Relaxed structures: Li2AgSn

In Li2AgSn, every Sn atom was replaced by Al, Pd or Sb. Each began in the structure of Li2AgSn, and the atoms and the lattice relaxed within its symmetry.

Li2AgAl (Fm-3m), held on the lattice of Li2AgSn, relaxed in LDA (VASP):
{"group": "Fm-3m", "cell": {"a": 6.307}, "sites": [["Ag", "4a", 0, 0, 0], ["Al", "4b", 0, 0, 0.5], ["Li", "8c", 0.25, 0.25, 0.25]]}
